Relaxed structures: RuNiCu9Al

One point defect at a time was put into RuNiCu9Al: Cu vacancy (next to 3 Al, 10 Cu and 1 Ru); Cu vacancy (next to 8 Cu). The perfect cell has 36 atoms. Its lattice was held, and the atoms relaxed.

RuNiCu9Al (P3m1), relaxed in r2SCAN:
{"group": "P3m1", "cell": {"a": 4.046, "c": 9.985}, "sites": [["Al", "1c", "2/3", "1/3", 0.3293], ["Cu", "1a", 0, 0, 0.2439], ["Cu", "1a", 0, 0, 0.5024], ["Cu", "1a", 0, 0, 0.7575], ["Cu", "1b", "1/3", "2/3", 0.1666], ["Cu", "1b", "1/3", "2/3", 0.4183], ["Cu", "1b", "1/3", "2/3", 0.9247], ["Cu", "1c", "2/3", "1/3", 0.0787], ["Cu", "1c", "2/3", "1/3", 0.5762], ["Cu", "1c", "2/3", "1/3", 0.8309], ["Ni", "1a", 0, 0, 0.9992], ["Ru", "1b", "1/3", "2/3", 0.6723]]}

RuNiCu9Al (P3m1), relaxed in r2SCAN+rVV10:
{"group": "P3m1", "cell": {"a": 4.031, "c": 9.943}, "sites": [["Al", "1b", "1/3", "2/3", 0.6711], ["Cu", "1a", 0, 0, 0.2423], ["Cu", "1a", 0, 0, 0.4972], ["Cu", "1a", 0, 0, 0.7558], ["Cu", "1b", "1/3", "2/3", 0.1692], ["Cu", "1b", "1/3", "2/3", 0.4242], ["Cu", "1b", "1/3", "2/3", 0.9217], ["Cu", "1c", "2/3", "1/3", 0.0752], ["Cu", "1c", "2/3", "1/3", 0.5817], ["Cu", "1c", "2/3", "1/3", 0.8335], ["Ni", "1a", 0, 0, 0.0006], ["Ru", "1c", "2/3", "1/3", 0.3276]]}

A neutral Cu vacancy (next to 3 Al, 10 Cu and 1 Ru) in RuNiCu9Al (P3m1), 36-atom cell, relaxed in r2SCAN:
{"group": "P31m", "cell": {"a": 7.008, "c": 9.985}, "sites": [["Al", "3c", 0, 0.7038, 0.3386], ["Cu", "1a", 0, 0, 0.1676], ["Cu", "1a", 0, 0, 0.9166], ["Cu", "2b", "1/3", "2/3", 0.1615], ["Cu", "2b", "1/3", "2/3", 0.4132], ["Cu", "2b", "1/3", "2/3", 0.9229], ["Cu", "3c", 0, 0.3211, 0.4992], ["Cu", "3c", 0, 0.3292, 0.7566], ["Cu", "3c", 0, 0.3512, 0.2448], ["Cu", "3c", 0, 0.6585, 0.579], ["Cu", "3c", 0, 0.6635, 0.833], ["Cu", "3c", 0, 0.6686, 0.0831], ["Ni", "3c", 0, 0.3334, 0.9997], ["Ru", "1a", 0, 0, 0.6584], ["Ru", "2b", "1/3", "2/3", 0.6711]]}

A neutral Cu vacancy (next to 3 Al, 10 Cu and 1 Ru) in RuNiCu9Al (P3m1), 36-atom cell, relaxed in PBEsol:
{"group": "P31m", "cell": {"a": 6.986, "c": 9.953}, "sites": [["Al", "3c", 0, 0.7101, 0.3396], ["Cu", "1a", 0, 0, 0.166], ["Cu", "1a", 0, 0, 0.9154], ["Cu", "2b", "1/3", "2/3", 0.1601], ["Cu", "2b", "1/3", "2/3", 0.4122], ["Cu", "2b", "1/3", "2/3", 0.9219], ["Cu", "3c", 0, 0.3213, 0.5006], ["Cu", "3c", 0, 0.329, 0.757], ["Cu", "3c", 0, 0.3542, 0.2457], ["Cu", "3c", 0, 0.658, 0.5792], ["Cu", "3c", 0, 0.6633, 0.8326], ["Cu", "3c", 0, 0.6683, 0.0831], ["Ni", "3c", 0, 0.3332, 0.0001], ["Ru", "1a", 0, 0, 0.657], ["Ru", "2b", "1/3", "2/3", 0.6705]]}

A neutral Cu vacancy (next to 3 Al, 10 Cu and 1 Ru) in RuNiCu9Al (P3m1), 36-atom cell, relaxed in r2SCAN+rVV10:
{"group": "P31m", "cell": {"a": 6.983, "c": 9.943}, "sites": [["Al", "3c", 0, 0.7045, 0.3383], ["Cu", "1a", 0, 0, 0.1675], ["Cu", "1a", 0, 0, 0.9167], ["Cu", "2b", "1/3", "2/3", 0.1616], ["Cu", "2b", "1/3", "2/3", 0.4132], ["Cu", "2b", "1/3", "2/3", 0.923], ["Cu", "3c", 0, 0.3211, 0.4995], ["Cu", "3c", 0, 0.3293, 0.7569], ["Cu", "3c", 0, 0.3518, 0.245], ["Cu", "3c", 0, 0.6583, 0.5786], ["Cu", "3c", 0, 0.6636, 0.8329], ["Cu", "3c", 0, 0.6685, 0.0827], ["Ni", "3c", 0, 0.3333, 0.9998], ["Ru", "1a", 0, 0, 0.6584], ["Ru", "2b", "1/3", "2/3", 0.6712]]}

A neutral Cu vacancy (next to 8 Cu) in RuNiCu9Al (P3m1), 36-atom cell, relaxed in r2SCAN:
{"group": "P31m", "cell": {"a": 7.008, "c": 9.985}, "sites": [["Al", "3c", 0, 0.6449, 0.3285], ["Cu", "1a", 0, 0, 0.4057], ["Cu", "1a", 0, 0, 0.937], ["Cu", "2b", "1/3", "2/3", 0.1731], ["Cu", "2b", "1/3", "2/3", 0.4267], ["Cu", "2b", "1/3", "2/3", 0.9289], ["Cu", "3c", 0, 0.2965, 0.2351], ["Cu", "3c", 0, 0.3278, 0.4983], ["Cu", "3c", 0, 0.3322, 0.7551], ["Cu", "3c", 0, 0.6636, 0.5764], ["Cu", "3c", 0, 0.6684, 0.8332], ["Cu", "3c", 0, 0.6799, 0.0812], ["Ni", "3c", 0, 0.3423, 0.9958], ["Ru", "1a", 0, 0, 0.6698], ["Ru", "2b", "1/3", "2/3", 0.6767]]}

A neutral Cu vacancy (next to 8 Cu) in RuNiCu9Al (P3m1), 36-atom cell, relaxed in PBEsol:
{"group": "P31m", "cell": {"a": 6.986, "c": 9.953}, "sites": [["Al", "3c", 0, 0.6426, 0.3277], ["Cu", "1a", 0, 0, 0.4066], ["Cu", "1a", 0, 0, 0.9376], ["Cu", "2b", "1/3", "2/3", 0.1729], ["Cu", "2b", "1/3", "2/3", 0.4271], ["Cu", "2b", "1/3", "2/3", 0.9284], ["Cu", "3c", 0, 0.2922, 0.2348], ["Cu", "3c", 0, 0.328, 0.4996], ["Cu", "3c", 0, 0.3323, 0.7555], ["Cu", "3c", 0, 0.6638, 0.5761], ["Cu", "3c", 0, 0.6684, 0.8325], ["Cu", "3c", 0, 0.6809, 0.0806], ["Ni", "3c", 0, 0.3433, 0.9962], ["Ru", "1a", 0, 0, 0.6703], ["Ru", "2b", "1/3", "2/3", 0.6766]]}

A neutral Cu vacancy (next to 8 Cu) in RuNiCu9Al (P3m1), 36-atom cell, relaxed in r2SCAN+rVV10:
{"group": "P31m", "cell": {"a": 6.983, "c": 9.943}, "sites": [["Al", "3c", 0, 0.6443, 0.3281], ["Cu", "1a", 0, 0, 0.4062], ["Cu", "1a", 0, 0, 0.9378], ["Cu", "2b", "1/3", "2/3", 0.1727], ["Cu", "2b", "1/3", "2/3", 0.4263], ["Cu", "2b", "1/3", "2/3", 0.9286], ["Cu", "3c", 0, 0.2954, 0.2353], ["Cu", "3c", 0, 0.3282, 0.4986], ["Cu", "3c", 0, 0.3326, 0.7555], ["Cu", "3c", 0, 0.6641, 0.5761], ["Cu", "3c", 0, 0.6688, 0.8331], ["Cu", "3c", 0, 0.6802, 0.0809], ["Ni", "3c", 0, 0.3427, 0.9962], ["Ru", "1a", 0, 0, 0.6706], ["Ru", "2b", "1/3", "2/3", 0.6764]]}
